Relaxed structures: MoNi2Zn

In MoNi2Zn, every Zn atom was replaced by Cu, Ga or Ag. Each began in the structure of MoNi2Zn, and the atoms and the lattice relaxed within its symmetry.

MoNi2Zn (P4/mmm), relaxed in PBEsol (VASP):
{"group": "P4/mmm", "cell": {"a": 2.619, "c": 7.063}, "sites": [["Mo", "1a", 0, 0, 0], ["Ni", "2h", 0.5, 0.5, 0.2616], ["Zn", "1b", 0, 0, 0.5]]}

MoNi2Cu (P4/mmm), relaxed in r2SCAN (VASP):
{"group": "P4/mmm", "cell": {"a": 2.615, "c": 6.999}, "sites": [["Cu", "1b", 0, 0, 0.5], ["Mo", "1a", 0, 0, 0], ["Ni", "2h", 0.5, 0.5, 0.2632]]}

MoNi2Ga (P4/mmm), relaxed in PBEsol (VASP):
{"group": "P4/mmm", "cell": {"a": 2.665, "c": 6.9}, "sites": [["Ga", "1b", 0, 0, 0.5], ["Mo", "1a", 0, 0, 0], ["Ni", "2h", 0.5, 0.5, 0.2661]]}

MoNi2Ag (P4/mmm), relaxed in PBEsol (VASP):
{"group": "P4/mmm", "cell": {"a": 2.672, "c": 7.344}, "sites": [["Ag", "1b", 0, 0, 0.5], ["Mo", "1a", 0, 0, 0], ["Ni", "2h", 0.5, 0.5, 0.2383]]}

MoNi2Ag (P4/mmm), held on the lattice of MoNi2Zn, relaxed in r2SCAN (VASP):
{"group": "P4/mmm", "cell": {"a": 2.632, "c": 7.085}, "sites": [["Ag", "1b", 0, 0, 0.5], ["Mo", "1a", 0, 0, 0], ["Ni", "2h", 0.5, 0.5, 0.2423]]}

MoNi2Ag (P4/mmm), held on the lattice of MoNi2Zn, relaxed in PBEsol (VASP):
{"group": "P4/mmm", "cell": {"a": 2.619, "c": 7.063}, "sites": [["Ag", "1b", 0, 0, 0.5], ["Mo", "1a", 0, 0, 0], ["Ni", "2h", 0.5, 0.5, 0.2426]]}
